Magnetic moments of MnWO3F2 (Cmcm)

The starting structure is that of CuWO3F2 (P21/m), with Cu replaced by Mn.

VASP relaxed the atoms and the lattice in PBE+U, with PBE PAW potentials (O, F, Mn_pv, W_sv), a 520 eV cutoff, Gaussian smearing of 0.05 eV, U = 3.9 eV on Mn d, U = 6.2 eV on W d and 4×3×2 k-points along the computed cell's own vectors. r2SCAN was run once at that geometry, with no U, from the same starting spins. The spins are collinear and spin–orbit coupling is left out, so no moment has an orbital part. An atom's moment is the part within a sphere round it, so the atoms' moments needn't add up to the cell's. In a test, such moments on V to Ni lay typically 0.2 to 0.4 μB from measured ordered moments. In a test, a search of spin orders like the one below ended with antiparallel spins for three in four known antiferromagnets, and with parallel ones for seven in eight ferromagnets.

Computing times, on virtual CPUs of a shared Intel Xeon server
Method | k-points | Work | Runs | Total CPU time
PBE+U (VASP) | 4×3×2 | 1 cell of 28 atoms, relaxed | 8 | 4.8 h
r2SCAN (VASP) | 4×3×2 | 1 cell of 28 atoms, fixed geometry | 1 | 90 min
A total includes any relaxation, mostly from another method's geometry, and further runs for band edges, spin states, other properties or references, whose cells and meshes can differ.

The PBE+U formation energy is against the pure elements, each relaxed by the same method but with no U on Mn or W. It includes the fitted corrections of Wang et al. (2021) that the Materials Project uses: −0.687 eV for each O, −0.462 eV for each F, −1.668 eV for each Mn and −4.438 eV for each W. In a test on known compounds, such values lay typically 0.05 eV per atom from measured enthalpies, and over 0.18 in one case of ten. It doesn't show whether the crystal is stable against other compounds.

Net spin moment of the 28-atom cell: PBE+U gives 0.00 μB, r2SCAN gives 0.00 μB
Formation energy: PBE+U gives −2.506 eV/atom
Volume: PBE+U gives 14.05 Å³ per atom

In PBE+U the state given has antiparallel spins that cancel, and a gap at the computed k-points. Its spins started with sizes of 5 μB on Mn. The cell was doubled to hold this order. The crystal was first relaxed from a start with parallel spins, and two other patterns of signs were then tried at that geometry. The lower lay 3 meV per atom of Mn below the first state, so it was relaxed in its turn and is the one given. The first had parallel spins, with a net moment of 20.00 μB for this cell. So small a difference leaves the true order open. The relaxation kept the symmetry of the atoms and their starting spins. Any distortions of under 0.02 Å were then averaged out. The crystal started in the space group P21/m and ended in Cmcm. That change may belong to this one state at 0 K, and need not be seen in a sample.

The crystal is orthorhombic (Cmcm). Its 28-atom cell in JSON:
{"lattice_angstrom": [[-1.6463, 0.0, 5.316], [7.5125, 0.0, -0.3328], [0.0, 9.9905, 0.0]], "species": ["O", "O", "O", "O", "O", "O", "O", "O", "O", "O", "O", "O", "F", "F", "F", "F", "F", "F", "F", "F", "Mn", "Mn", "Mn", "Mn", "W", "W", "W", "W"], "fractional": [[0.8266, 0.0817, 0.6127], [0.1734, 0.4183, 0.3873], [0.1734, 0.4183, 0.1127], [0.8722, 0.093, 0.25], [0.1278, 0.407, 0.75], [0.8266, 0.0817, 0.8873], [0.8266, 0.5817, 0.6127], [0.1734, 0.9183, 0.3873], [0.1734, 0.9183, 0.1127], [0.8722, 0.593, 0.25], [0.1278, 0.907, 0.75], [0.8266, 0.5817, 0.8873], [0.3599, 0.215, 0.8883], [0.6401, 0.285, 0.1117], [0.6401, 0.285, 0.3883], [0.3599, 0.215, 0.6117], [0.3599, 0.715, 0.8883], [0.6401, 0.785, 0.1117], [0.6401, 0.785, 0.3883], [0.3599, 0.715, 0.6117], [0.5, 0.0, 0.5], [0.5, 0.0, 0.0], [0.5, 0.5, 0.5], [0.5, 0.5, 0.0], [0.9535, 0.3634, 0.25], [0.0465, 0.1366, 0.75], [0.9535, 0.8634, 0.25], [0.0465, 0.6366, 0.75]]}

Spin moments in μB, in the same order of atoms:
PBE+U: −0.01 0.01 −0.01 0.00 0.00 0.01 0.01 −0.01 0.01 0.00 0.00 −0.01 0.00 0.00 0.00 0.00 0.00 0.00 0.00 0.00 4.65 −4.65 −4.65 4.65 0.00 0.00 0.00 0.00
r2SCAN: −0.01 0.01 −0.01 0.00 0.00 0.01 0.01 −0.01 0.01 0.00 0.00 −0.01 0.00 0.00 0.00 0.00 0.00 0.00 0.00 0.00 4.58 −4.58 −4.58 4.58 0.00 0.00 0.00 0.00